Relaxed structures: Ga2AlAs3

Biaxial strain was applied to Ga2AlAs3 in the (0001) plane. Positive strain is tensile. Indices refer to the conventional cell of the ordered crystal (P3m1). On the cubic axes of the simpler crystal in which Al and Ga aren't told apart, (0001) is of the type {111}. The atoms and the rest of the lattice relaxed, so that the only stress is the imposed one.

Ga2AlAs3 (P3m1), relaxed in PBEsol+D3(BJ) (VASP):
{"group": "P3m1", "cell": {"a": 3.971, "c": 9.719}, "sites": [["Al", "1a", 0, 0, 0.9996], ["As", "1a", 0, 0, 0.2503], ["As", "1b", "1/3", "2/3", 0.5834], ["As", "1c", "2/3", "1/3", 0.9166], ["Ga", "1b", "1/3", "2/3", 0.3338], ["Ga", "1c", "2/3", "1/3", 0.6663]]}

Ga2AlAs3 (P3m1), relaxed in r2SCAN+rVV10 (VASP):
{"group": "P3m1", "cell": {"a": 4.0, "c": 9.794}, "sites": [["Al", "1a", 0, 0, 0.9993], ["As", "1a", 0, 0, 0.2498], ["As", "1b", "1/3", "2/3", 0.5834], ["As", "1c", "2/3", "1/3", 0.9169], ["Ga", "1b", "1/3", "2/3", 0.3339], ["Ga", "1c", "2/3", "1/3", 0.6666]]}

Ga2AlAs3 (P3m1), relaxed in PBE+D4 (CP2K):
{"group": "P3m1", "cell": {"a": 4.02, "c": 9.84}, "sites": [["Al", "1a", 0, 0, 0.9995], ["As", "1a", 0, 0, 0.2493], ["As", "1b", "1/3", "2/3", 0.5833], ["As", "1c", "2/3", "1/3", 0.9177], ["Ga", "1b", "1/3", "2/3", 0.3337], ["Ga", "1c", "2/3", "1/3", 0.6664]]}

Ga2AlAs3 (P3m1), -1.5% biaxial strain in the (0001) plane, relaxed in PBEsol (GPAW):
{"group": "P3m1", "cell": {"a": 3.963, "c": 9.924}, "sites": [["Al", "1a", 0, 0, 0.0006], ["As", "1a", 0, 0, 0.2484], ["As", "1b", "1/3", "2/3", 0.5823], ["As", "1c", "2/3", "1/3", 0.9161], ["Ga", "1b", "1/3", "2/3", 0.3347], ["Ga", "1c", "2/3", "1/3", 0.6678]]}

Ga2AlAs3 (P3m1), -1.5% biaxial strain in the (0001) plane, relaxed in r2SCAN+rVV10 (VASP):
{"group": "P3m1", "cell": {"a": 3.94, "c": 9.861}, "sites": [["Al", "1a", 0, 0, 0.0005], ["As", "1a", 0, 0, 0.249], ["As", "1b", "1/3", "2/3", 0.5825], ["As", "1c", "2/3", "1/3", 0.9156], ["Ga", "1b", "1/3", "2/3", 0.3351], ["Ga", "1c", "2/3", "1/3", 0.6674]]}

Ga2AlAs3 (P3m1), +1.5% biaxial strain in the (0001) plane, relaxed in PBEsol (GPAW):
{"group": "P3m1", "cell": {"a": 4.084, "c": 9.772}, "sites": [["Al", "1a", 0, 0, 0.9984], ["As", "1a", 0, 0, 0.2504], ["As", "1b", "1/3", "2/3", 0.5844], ["As", "1c", "2/3", "1/3", 0.9188], ["Ga", "1b", "1/3", "2/3", 0.3323], ["Ga", "1c", "2/3", "1/3", 0.6658]]}

Ga2AlAs3 (P3m1), +1.5% biaxial strain in the (0001) plane, relaxed in r2SCAN+rVV10 (VASP):
{"group": "P3m1", "cell": {"a": 4.06, "c": 9.726}, "sites": [["Al", "1a", 0, 0, 0.9985], ["As", "1a", 0, 0, 0.2508], ["As", "1b", "1/3", "2/3", 0.5843], ["As", "1c", "2/3", "1/3", 0.9182], ["Ga", "1b", "1/3", "2/3", 0.3328], ["Ga", "1c", "2/3", "1/3", 0.6654]]}

Ga2AlAs3 (P3m1), +3% biaxial strain in the (0001) plane, relaxed in PBEsol (GPAW):
{"group": "P3m1", "cell": {"a": 4.144, "c": 9.702}, "sites": [["Al", "1a", 0, 0, 0.9974], ["As", "1a", 0, 0, 0.2513], ["As", "1b", "1/3", "2/3", 0.5853], ["As", "1c", "2/3", "1/3", 0.9199], ["Ga", "1b", "1/3", "2/3", 0.3312], ["Ga", "1c", "2/3", "1/3", 0.6649]]}

Ga2AlAs3 (P3m1), +3% biaxial strain in the (0001) plane, relaxed in PBEsol+D3(BJ) (VASP):
{"group": "P3m1", "cell": {"a": 4.091, "c": 9.576}, "sites": [["Al", "1a", 0, 0, 0.9972], ["As", "1a", 0, 0, 0.2521], ["As", "1b", "1/3", "2/3", 0.5854], ["As", "1c", "2/3", "1/3", 0.9194], ["Ga", "1b", "1/3", "2/3", 0.3314], ["Ga", "1c", "2/3", "1/3", 0.6644]]}

Ga2AlAs3 (P3m1), +3% biaxial strain in the (0001) plane, relaxed in r2SCAN+rVV10 (VASP):
{"group": "P3m1", "cell": {"a": 4.119, "c": 9.666}, "sites": [["Al", "1a", 0, 0, 0.9975], ["As", "1a", 0, 0, 0.2515], ["As", "1b", "1/3", "2/3", 0.5851], ["As", "1c", "2/3", "1/3", 0.9192], ["Ga", "1b", "1/3", "2/3", 0.332], ["Ga", "1c", "2/3", "1/3", 0.6647]]}

Ga2AlAs3 (P3m1), +3% biaxial strain in the (0001) plane, other dimensions held, relaxed in PBEsol (GPAW):
{"group": "P3m1", "cell": {"a": 4.144, "c": 9.846}, "sites": [["Al", "1a", 0, 0, 0.9982], ["As", "1a", 0, 0, 0.2506], ["As", "1b", "1/3", "2/3", 0.5846], ["As", "1c", "2/3", "1/3", 0.919], ["Ga", "1b", "1/3", "2/3", 0.3321], ["Ga", "1c", "2/3", "1/3", 0.6656]]}

Ga2AlAs3 (P3m1), +3% biaxial strain in the (0001) plane, other dimensions held, relaxed in r2SCAN+rVV10 (VASP):
{"group": "P3m1", "cell": {"a": 4.119, "c": 9.794}, "sites": [["Al", "1a", 0, 0, 0.9981], ["As", "1a", 0, 0, 0.2508], ["As", "1b", "1/3", "2/3", 0.5845], ["As", "1c", "2/3", "1/3", 0.9185], ["Ga", "1b", "1/3", "2/3", 0.3325], ["Ga", "1c", "2/3", "1/3", 0.6656]]}
